Relaxed structures: NiCu2Al

In NiCu2Al, every Ni atom was replaced by Mo or Ru. Each began in the structure of NiCu2Al, and the atoms and the lattice relaxed within its symmetry.

MoCu2Al (F-43m), spin-polarized, relaxed in PBEsol (Quantum ESPRESSO):
{"group": "F-43m", "cell": {"a": 5.954}, "sites": [["Al", "4a", 0, 0, 0], ["Cu", "4b", 0, 0, 0.5], ["Cu", "4d", 0.25, 0.25, 0.75], ["Mo", "4c", 0.25, 0.25, 0.25]]}

RuCu2Al (F-43m), relaxed in PBEsol (Quantum ESPRESSO):
{"group": "F-43m", "cell": {"a": 5.834}, "sites": [["Al", "4a", 0, 0, 0], ["Cu", "4b", 0, 0, 0.5], ["Cu", "4d", 0.25, 0.25, 0.75], ["Ru", "4c", 0.25, 0.25, 0.25]]}

MoCu2Al (F-43m), held on the lattice of NiCu2Al, relaxed in PBEsol (Quantum ESPRESSO):
{"group": "F-43m", "cell": {"a": 5.696}, "sites": [["Al", "4a", 0, 0, 0], ["Cu", "4b", 0, 0, 0.5], ["Cu", "4d", 0.25, 0.25, 0.75], ["Mo", "4c", 0.25, 0.25, 0.25]]}

MoCu2Al (F-43m), held on the lattice of NiCu2Al, relaxed in PBE (ABINIT):
{"group": "F-43m", "cell": {"a": 5.784}, "sites": [["Al", "4a", 0, 0, 0], ["Cu", "4b", 0, 0, 0.5], ["Cu", "4d", 0.25, 0.25, 0.75], ["Mo", "4c", 0.25, 0.25, 0.25]]}
